Crystal record: CdZn3Te2S2 (Amm2)

CdZn3Te2S2 was modelled from MgZn3S4 (Amm2; itself made from ZnS by substitution) by replacing Mg by Cd, then replacing 50% of the S by Te in an ordered pattern.

The geometry is from r2SCAN (our DFT code, 500 eV cutoff) under symmetry constraints. Single-point runs followed with the hybrid HSE06 (VASP). Values from PBEsol (our DFT code) follow a separate relaxation.

Computing times, on virtual CPUs of a shared AMD EPYC server
Method | k-points | One run
r2SCAN (our DFT code) | 6×4×4 | 52 s on 1 CPU
PBEsol (our DFT code) | 6×4×4 | 34 s on 1 CPU
r2SCAN+D3(BJ) (our DFT code) | 6×4×4 | 33 s on 1 CPU
mTASK (VASP) | 6×4×4 | not given
HSE06 (VASP) | 4×2×2 | not given
DD-RSH-CAM (VASP) | 4×2×2 | not given
One run is the wall time to compute the 8-atom cell from scratch, at fixed geometry with those k-points, plus any analysis of its bands, orbitals and charges, which differs between methods. One run of DD-RSH-CAM (VASP) leaves out the run for its permittivity.

Spin-orbit coupling is left out of the properties listed below, though the crystal holds Te. The formation energy's elemental references include the S8 molecule.

The crystal is orthorhombic (Amm2). Its primitive cell in JSON:
{"lattice_angstrom": [[-4.1313, 0.0, 0.0], [0.0, -4.1919, 5.843], [0.0, 4.1919, 5.843]], "species": ["Cd", "Te", "Te", "S", "S", "Zn", "Zn", "Zn"], "fractional": [[0.5, 0.5215, 0.5215], [0.0, 0.366, 0.366], [0.0, 0.8709, 0.8709], [0.5, 0.8947, 0.3642], [0.5, 0.3642, 0.8947], [0.0, 0.4828, 0.9872], [0.5, 0.0128, 0.0128], [0.0, 0.9872, 0.4828]]}

Property | r2SCAN | HSE06 | PBEsol
Band gap (eV) | 1.01 | 1.48 | 0.52
Formation energy (eV/atom) | −0.684 | n/a | −0.520
Volume per atom (Å³) | 25.30 | n/a | 24.70
Bulk modulus (GPa) | n/a | n/a | 58

In r2SCAN the gap is direct; the valence edge is mainly Te p. mTASK in the program VASP disagrees on the band gap, giving 2.02 eV. The force field Stillinger-Weber disagrees on the bulk modulus, giving 77 GPa.

At 0 K, r2SCAN finds no imaginary vibration at the zone centre. Its r2SCAN energy of mixing from CdZn3S4 and CdZn3Te4 in the Amm2 structure is +56 meV/atom.